Relaxed structures: InAl5Sb6

One point defect at a time was put into InAl5Sb6: Al vacancy (site 2 of 3); Al interstitial; H interstitial. The perfect cell has 24 atoms. Its lattice was held, and the atoms relaxed.

InAl5Sb6 (C222), relaxed in PBEsol (VASP):
{"group": "C222", "cell": {"a": 6.225, "b": 18.659, "c": 6.225}, "sites": [["Al", "2b", 0, 0.5, 0], ["Al", "4g", 0, 0.169, 0], ["Al", "4h", 0, 0.3328, 0.5], ["In", "2d", 0, 0, 0.5], ["Sb", "4k", 0.25, 0.25, 0.7461], ["Sb", "8l", 0.2416, 0.4133, 0.2401]]}

A neutral Al vacancy (site 2 of 3) in InAl5Sb6 (C222), 24-atom cell, spin-polarized, relaxed in PBEsol (VASP):
23
Lattice="6.2252 0 6.2252 -6.2252 0 6.2252 3.1126 -9.3297 0" pbc="T T T"
Sb 1.806 -1.884 1.475
Sb 1.556 -7.744 1.63
Al 3.131 -6.107 3.079
Al 0.015 -3.132 3.098
Al 3.08 -0.08 3.06
Al -3.079 -0.043 3.163
Sb -1.504 -7.715 4.625
Sb 4.729 -7.705 4.563
Sb 4.634 -1.605 4.629
Sb 1.536 -4.667 4.705
Sb -1.709 -1.788 4.701
In 3.034 -9.327 6.187
Al 6.297 -6.194 6.207
Al 3.109 -3.118 6.234
Al -0.101 -6.116 6.271
In -6.116 -0.093 6.292
Sb -1.737 -4.432 7.654
Sb 4.679 -4.691 7.757
Sb 1.587 -1.582 7.833
Sb 1.448 -7.673 7.855
Al -0.015 -3.157 9.33
Al 3.092 -6.147 9.384
Sb 1.655 -4.506 10.995

A neutral Al interstitial in InAl5Sb6 (C222), 24-atom cell, relaxed in PBEsol (VASP):
25
Lattice="6.2252 0 6.2252 -6.2252 0 6.2252 3.1126 -9.3297 0" pbc="T T T"
In 0.105 -0.157 0.089
Sb 1.43 -7.774 1.558
Sb 1.641 -1.839 1.643
Al 3.004 -6.203 3.04
Al 3.032 -0.061 3.03
Al -0.094 -3.239 3.096
Sb -1.553 -7.751 4.536
Sb 4.601 -7.76 4.504
Sb -1.707 -1.69 4.526
Sb 1.495 -4.698 4.65
Sb 4.585 -1.641 4.57
Al -3.14 -3.242 6.131
In -0.078 -0.089 6.13
Al 6.099 -6.251 6.165
Al -0.057 -6.25 6.152
Al 3.035 -3.132 6.159
Sb 1.431 -7.776 7.729
Sb -1.614 -4.745 7.7
Sb 4.595 -4.668 7.681
Sb 1.53 -1.666 7.78
Al 3.054 -6.204 9.214
Al -0.084 -3.19 9.251
Al 3.033 -0.066 9.27
Sb 1.462 -4.706 10.827
Al 1.548 -7.828 10.861

A neutral H interstitial in InAl5Sb6 (C222), 24-atom cell, relaxed in PBEsol (VASP):
25
Lattice="6.2252 0 6.2252 -6.2252 0 6.2252 3.1126 -9.3297 0" pbc="T T T"
Sb 1.381 -7.583 1.585
Sb 1.215 -1.588 1.573
Al 3.134 -6.215 3.12
Al -0.179 -3.221 3.108
Sb 4.954 -7.769 4.341
Sb -1.574 -7.691 4.564
Sb 1.506 -4.658 4.634
Sb 4.552 -1.675 4.584
Sb -1.637 -1.508 4.555
In 3.198 -9.15 6.031
In 9.13 -9.203 6.133
Al 6.203 -6.099 6.063
Al -0.073 -6.165 6.18
Al 2.993 -3.085 6.224
Al -2.864 -2.629 6.627
Sb 1.505 -7.64 7.743
Sb 4.547 -4.7 7.679
H -1.954 -1.477 7.687
Sb -1.563 -4.638 7.804
Sb 1.458 -1.556 7.79
Al -2.866 -0.403 8.817
Al 6.148 -9.299 9.253
Al 3.011 -6.106 9.372
Al 0.057 -3.194 9.42
Sb 1.737 -4.46 11.079
